Relaxed structures: Ba2IrNiZn6

Films of Ba2IrNiZn6 were cut with (10-10) or (11-20) faces. Each has the bulk's composition, and bare surfaces. Indices refer to the conventional cell of the ordered crystal (R-3m). The in-plane lattice was held at the bulk's, and all atoms relaxed.

Ba2IrNiZn6 (R-3m), relaxed in r2SCAN+rVV10:
{"group": "R-3m", "cell": {"a": 6.618, "c": 16.701}, "sites": [["Ba", "6c", 0, 0, 0.2835], ["Ir", "3b", 0, 0, 0.5], ["Ni", "3a", 0, 0, 0], ["Zn", "18h", 0.0501, 0.525, 0.7679]]}

The (10-10) surface of Ba2IrNiZn6 (R-3m), 7.6 Å film, relaxed in r2SCAN:
40
Lattice="6.6582 0 0 0 16.7874 0 0 0 20.3192" pbc="T T F"
Ba 3.329 7.136 6.469
Zn 1.49 10.151 6.774
Zn 5.169 10.151 6.774
Zn 0 15.025 6.889
Zn 0 8.059 6.988
Ba 3.329 15.592 7.561
Ni 3.329 11.232 7.678
Zn 1.425 12.645 7.821
Zn 5.233 12.645 7.821
Zn 1.857 4.611 8.211
Zn 4.801 4.611 8.211
Ni 0 6.145 8.284
Ir 3.329 2.682 8.608
Ba 0 1.687 8.977
Zn 3.329 9.352 9.059
Ir 0 14.228 9.14
Zn 1.749 7.001 9.639
Zn 4.909 7.001 9.639
Ba 0 9.961 9.749
Zn 3.329 0.789 10.14
Zn 0 4.807 10.179
Ba 3.329 12.422 10.57
Zn 1.58 15.382 10.68
Zn 5.078 15.382 10.68
Ir 3.329 8.155 11.18
Ba 3.329 3.909 11.342
Zn 0 13.031 11.26
Ir 0 2.914 11.711
Ni 3.329 16.238 12.035
Zn 1.472 0.985 12.108
Zn 5.186 0.985 12.108
Zn 1.904 9.738 12.499
Zn 4.754 9.738 12.499
Ni 0 11.151 12.641
Ba 0 6.791 12.758
Zn 3.329 14.324 13.332
Zn 3.329 7.358 13.43
Zn 1.84 12.232 13.545
Zn 4.819 12.232 13.545
Ba 0 15.247 13.85

The (10-10) surface of Ba2IrNiZn6 (R-3m), 7.6 Å film, relaxed in PBEsol:
40
Lattice="6.6171 0 0 0 16.4826 0 0 0 20.3192" pbc="T T F"
Ba 3.309 7.025 6.453
Zn 1.469 10.071 6.866
Zn 5.148 10.071 6.866
Zn 0 7.984 6.97
Zn 0 14.879 7.001
Ba 3.309 15.587 7.648
Ni 3.309 11.164 7.77
Zn 1.411 12.579 7.92
Zn 5.206 12.579 7.92
Zn 1.844 4.368 8.011
Zn 4.773 4.368 8.011
Ni 0 5.933 8.024
Ir 3.309 2.468 8.607
Zn 3.309 9.17 8.999
Ba 0 1.534 9.144
Ir 0 14.136 9.28
Zn 1.666 6.835 9.467
Zn 4.951 6.835 9.467
Ba 0 9.803 9.734
Zn 0 4.704 9.969
Zn 3.309 0.79 10.35
Ba 3.309 12.173 10.585
Zn 1.643 15.141 10.852
Zn 4.974 15.141 10.852
Ir 3.309 7.84 11.039
Ba 3.309 3.961 11.175
Zn 0 12.807 11.32
Ir 0 3.026 11.712
Zn 1.464 1.126 12.308
Zn 5.153 1.126 12.308
Ni 3.309 16.043 12.295
Zn 1.897 9.398 12.399
Zn 4.72 9.398 12.399
Ni 0 10.813 12.549
Ba 0 6.389 12.672
Zn 3.309 7.098 13.318
Zn 3.309 13.992 13.349
Zn 1.839 11.906 13.453
Zn 4.778 11.906 13.453
Ba 0 14.952 13.866

The (10-10) surface of Ba2IrNiZn6 (R-3m), 7.6 Å film, relaxed in r2SCAN+rVV10:
40
Lattice="6.6183 0 0 0 16.7007 0 0 0 20.3192" pbc="T T F"
Ba 3.309 7.099 6.44
Zn 1.466 10.136 6.807
Zn 5.152 10.136 6.807
Zn 0 14.974 6.949
Zn 0 8.043 6.994
Ba 3.309 15.593 7.593
Ni 3.309 11.22 7.693
Zn 1.409 12.628 7.848
Zn 5.21 12.628 7.848
Zn 1.853 4.539 8.153
Zn 4.765 4.539 8.153
Ni 0 6.077 8.193
Ir 3.309 2.609 8.615
Ba 0 1.636 9.011
Zn 3.309 9.298 9.014
Ir 0 14.192 9.204
Zn 1.72 6.951 9.571
Zn 4.898 6.951 9.571
Ba 0 9.92 9.756
Zn 0 4.783 10.105
Zn 3.309 0.784 10.214
Ba 3.309 12.347 10.563
Zn 1.589 15.317 10.748
Zn 5.029 15.317 10.748
Ir 3.309 8.075 11.115
Ba 3.309 3.931 11.309
Zn 0 12.969 11.306
Ir 0 2.957 11.704
Ni 3.309 16.191 12.126
Zn 1.456 1.027 12.166
Zn 5.162 1.027 12.166
Zn 1.901 9.639 12.471
Zn 4.718 9.639 12.471
Ni 0 11.048 12.626
Ba 0 6.675 12.726
Zn 3.309 14.224 13.325
Zn 3.309 7.294 13.37
Zn 1.843 12.131 13.512
Zn 4.775 12.131 13.512
Ba 0 15.169 13.88

The (11-20) surface of Ba2IrNiZn6 (R-3m), 13.2 Å film, relaxed in r2SCAN:
40
Lattice="9.5089 -0.0545 0 -0.146 6.7874 0 0 0 25.6773" pbc="T T F"
Zn 5.034 1.272 6.754
Zn 4.329 5.461 6.754
Ba 1.808 0.985 7.432
Ba 7.555 5.748 7.432
Zn 7.061 2.549 7.799
Zn 2.302 4.184 7.799
Ni 4.681 3.366 7.892
Ir -0.073 3.394 8.058
Zn 5.027 1.443 9.306
Zn 4.336 5.29 9.306
Zn 9.013 1.633 9.703
Zn 0.35 5.1 9.703
Zn 7.179 0.277 11.063
Ba 2.581 2.97 11.149
Ba 6.782 3.763 11.149
Zn 2.184 6.456 11.063
Ni 0 0 11.191
Ir 4.754 -0.027 11.246
Zn 9.209 1.769 12.587
Zn 0.154 4.964 12.587
Zn 4.982 1.543 13.09
Zn 4.381 5.19 13.09
Ir -0.073 3.394 14.431
Ba 2.1 0.397 14.528
Ni 4.681 3.366 14.487
Ba 7.263 6.336 14.528
Zn 7.011 3.035 14.615
Zn 2.352 3.698 14.615
Zn 5.178 1.679 15.974
Zn 4.185 5.054 15.974
Zn 9.164 1.869 16.371
Zn 0.199 4.864 16.371
Ir 4.754 -0.027 17.619
Ni 0 0 17.786
Zn 7.129 0.763 17.878
Zn 2.234 5.97 17.878
Ba 2.874 2.382 18.246
Ba 6.489 4.351 18.246
Zn 9.156 2.04 18.924
Zn 0.207 4.693 18.924

The (11-20) surface of Ba2IrNiZn6 (R-3m), 13.2 Å film, relaxed in PBEsol:
40
Lattice="9.411 0.0003 0 -0.106 6.6911 0 0 0 25.6773" pbc="T T F"
Zn 4.969 1.278 6.753
Zn 4.336 5.414 6.753
Ba 1.801 0.952 7.558
Ba 7.504 5.739 7.558
Zn 6.995 2.556 7.824
Zn 2.31 4.135 7.824
Ni 4.653 3.346 7.912
Ir -0.053 3.346 8.02
Zn 5.057 1.435 9.307
Zn 4.248 5.256 9.307
Zn 8.906 1.73 9.737
Zn 0.399 4.961 9.737
Zn 7.107 0.392 11.092
Zn 2.198 6.3 11.092
Ni 0 0 11.182
Ba 2.639 2.867 11.172
Ba 6.666 3.824 11.172
Ir 4.706 0 11.257
Zn 9.069 1.836 12.54
Zn 0.236 4.855 12.54
Zn 4.994 1.51 13.137
Zn 4.311 5.182 13.137
Ir -0.053 3.346 14.42
Ba 2.014 0.479 14.506
Ni 4.653 3.346 14.496
Ba 7.291 6.213 14.506
Zn 6.956 2.954 14.586
Zn 2.349 3.737 14.586
Zn 5.158 1.616 15.94
Zn 4.147 5.075 15.94
Zn 9.006 1.911 16.371
Zn 0.299 4.78 16.371
Ir 4.706 0 17.658
Ni 0 0 17.765
Zn 7.068 0.79 17.853
Zn 2.237 5.902 17.853
Ba 2.851 2.393 18.12
Ba 6.454 4.298 18.12
Zn 9.094 2.068 18.925
Zn 0.211 4.623 18.925

The (11-20) surface of Ba2IrNiZn6 (R-3m), 13.2 Å film, relaxed in r2SCAN+rVV10:
40
Lattice="9.4546 -0.058 0 -0.1479 6.7505 0 0 0 25.6773" pbc="T T F"
Zn 4.994 1.266 6.768
Zn 4.313 5.427 6.768
Ba 1.798 0.949 7.495
Ba 7.509 5.743 7.495
Zn 7.011 2.542 7.824
Zn 2.296 4.15 7.824
Ni 4.653 3.346 7.916
Ir -0.074 3.375 8.061
Zn 5.016 1.426 9.317
Zn 4.291 5.267 9.317
Zn 8.954 1.65 9.732
Zn 0.352 5.043 9.732
Zn 7.14 0.294 11.072
Zn 2.167 6.399 11.072
Ni 0 0 11.189
Ba 2.59 2.934 11.166
Ba 6.716 3.758 11.166
Ir 4.727 -0.029 11.259
Zn 9.138 1.77 12.565
Zn 0.169 4.923 12.565
Zn 4.97 1.518 13.112
Zn 4.336 5.174 13.112
Ir -0.074 3.375 14.418
Ba 2.063 0.412 14.511
Ni 4.653 3.346 14.488
Ba 7.244 6.281 14.511
Zn 6.968 2.994 14.605
Zn 2.338 3.698 14.605
Zn 5.153 1.638 15.945
Zn 4.153 5.054 15.945
Zn 9.092 1.863 16.36
Zn 0.215 4.83 16.36
Ir 4.727 -0.029 17.617
Ni 0 0 17.761
Zn 7.097 0.746 17.853
Zn 2.21 5.947 17.853
Ba 2.855 2.397 18.182
Ba 6.451 4.295 18.182
Zn 9.114 2.023 18.909
Zn 0.193 4.67 18.909
